Relaxed structures: TiTaSi2

Shear strain was applied to TiTaSi2 between [11-20] and [0001]. The strain is the decrease of the right angle between them, in hundredths of a radian. Only the atoms relaxed in the strained cells.

TiTaSi2 (P-6m2), relaxed in rev-vdW-DF2 (VASP):
{"group": "P-6m2", "cell": {"a": 2.933, "c": 8.29}, "sites": [["Si", "2i", "2/3", "1/3", 0.2544], ["Ta", "1a", 0, 0, 0], ["Ti", "1b", 0, 0, 0.5]]}

TiTaSi2 (P-6m2), +1.12% shear strain between [11-20] and [0001], relaxed in r2SCAN (VASP):
{"group": "C2", "cell": {"a": 2.929, "b": 5.073, "c": 8.278, "beta": 90.64}, "sites": [["Si", "4c", 0.0003, 0.7319, 0.2538], ["Ta", "2a", 0, 0.0651, 0], ["Ti", "2b", 0, 0.0651, 0.5]]}

TiTaSi2 (P-6m2), +1.12% shear strain between [11-20] and [0001], relaxed in PBEsol (GPAW):
{"group": "C2", "cell": {"a": 2.91, "b": 5.04, "c": 8.272, "beta": 90.64}, "sites": [["Si", "4c", 0.0003, 0.7319, 0.2544], ["Ta", "2a", 0, 0.0651, 0], ["Ti", "2b", 0, 0.0651, 0.5]]}

TiTaSi2 (P-6m2), +1.12% shear strain between [11-20] and [0001], relaxed in rev-vdW-DF2 (VASP):
{"group": "C2", "cell": {"a": 2.933, "b": 5.079, "c": 8.29, "beta": 90.64}, "sites": [["Si", "4c", 0.0004, 0.7319, 0.2544], ["Ta", "2a", 0, 0.0651, 0], ["Ti", "2b", 0, 0.0651, 0.5]]}

TiTaSi2 (P-6m2), +2.25% shear strain between [11-20] and [0001], relaxed in r2SCAN (VASP):
{"group": "C2", "cell": {"a": 2.929, "b": 5.073, "c": 8.278, "beta": 91.29}, "sites": [["Si", "4c", 0.0005, 0.732, 0.2538], ["Ta", "2a", 0, 0.065, 0], ["Ti", "2b", 0, 0.065, 0.5]]}

TiTaSi2 (P-6m2), +2.25% shear strain between [11-20] and [0001], relaxed in PBEsol (GPAW):
{"group": "C2", "cell": {"a": 2.91, "b": 5.04, "c": 8.273, "beta": 91.29}, "sites": [["Si", "4c", 0.0007, 0.732, 0.2544], ["Ta", "2a", 0, 0.065, 0], ["Ti", "2b", 0, 0.065, 0.5]]}

TiTaSi2 (P-6m2), +2.25% shear strain between [11-20] and [0001], relaxed in rev-vdW-DF2 (VASP):
{"group": "C2", "cell": {"a": 2.933, "b": 5.079, "c": 8.29, "beta": 91.29}, "sites": [["Si", "4c", 0.0007, 0.732, 0.2544], ["Ta", "2a", 0, 0.065, 0], ["Ti", "2b", 0, 0.065, 0.5]]}

TiTaSi2 (P-6m2), +3.38% shear strain between [11-20] and [0001], relaxed in r2SCAN (VASP):
{"group": "C2", "cell": {"a": 2.929, "b": 5.073, "c": 8.279, "beta": 91.94}, "sites": [["Si", "4c", 0.0008, 0.7322, 0.2538], ["Ta", "2a", 0, 0.0648, 0], ["Ti", "2b", 0, 0.0648, 0.5]]}

TiTaSi2 (P-6m2), +3.38% shear strain between [11-20] and [0001], relaxed in PBEsol (GPAW):
{"group": "C2", "cell": {"a": 2.91, "b": 5.04, "c": 8.273, "beta": 91.94}, "sites": [["Si", "4c", 0.001, 0.7323, 0.2544], ["Ta", "2a", 0, 0.0648, 0], ["Ti", "2b", 0, 0.0647, 0.5]]}

TiTaSi2 (P-6m2), +3.38% shear strain between [11-20] and [0001], relaxed in rev-vdW-DF2 (VASP):
{"group": "C2", "cell": {"a": 2.933, "b": 5.079, "c": 8.291, "beta": 91.94}, "sites": [["Si", "4c", 0.0011, 0.7322, 0.2544], ["Ta", "2a", 0, 0.0648, 0], ["Ti", "2b", 0, 0.0647, 0.5]]}
